Relaxed structures: MoAl2

One point defect at a time was put into strained MoAl2: Al vacancy; Mo vacancy. The perfect cell has 48 atoms. Its lattice was held, and the atoms relaxed.

MoAl2 (P4/mmm), under +0.75% of biaxial strain in the (001) plane, relaxed in PBE:
{"group": "P4/mmm", "cell": {"a": 4.598, "c": 2.751}, "sites": [["Al", "2f", 0, 0.5, 0], ["Mo", "1b", 0, 0, 0.5]]}

A neutral Al vacancy in MoAl2 (P4/mmm), under +0.75% of biaxial strain in the (001) plane, 48-atom cell, relaxed in PBE:
{"group": "Fmmm", "cell": {"a": 11.004, "b": 18.391, "c": 18.391}, "sites": [["Al", "4a", 0, 0, 0], ["Al", "8c", 0, 0.25, 0.25], ["Al", "8d", 0.25, 0, 0.25], ["Al", "8e", 0.25, 0.25, 0], ["Al", "8f", 0.25, 0.25, 0.25], ["Al", "8g", 0.248, 0, 0.5], ["Al", "8h", 0, 0.2489, 0], ["Al", "8i", 0, 0, 0.2514], ["Al", "16m", 0, 0.1251, 0.1265], ["Al", "16m", 0, 0.1255, 0.3755], ["Al", "32p", 0.2495, 0.1251, 0.3767], ["Mo", "16n", 0.1243, 0, 0.3765], ["Mo", "16n", 0.1247, 0, 0.1249], ["Mo", "32p", 0.1251, 0.2498, 0.125]]}

A neutral Mo vacancy in MoAl2 (P4/mmm), under +0.75% of biaxial strain in the (001) plane, 48-atom cell, relaxed in PBE:
{"group": "I4/mmm", "cell": {"a": 13.004, "c": 11.004}, "sites": [["Al", "16m", 0.1196, 0.1196, 0.128], ["Al", "16m", 0.1264, 0.1264, 0.3763], ["Al", "32o", 0.1237, 0.3735, 0.1249], ["Mo", "2b", 0, 0, 0.5], ["Mo", "4c", 0, 0.5, 0], ["Mo", "4d", 0, 0.5, 0.25], ["Mo", "4e", 0, 0, 0.2543], ["Mo", "8f", 0.25, 0.25, 0.25], ["Mo", "8h", 0.2446, 0.2446, 0]]}
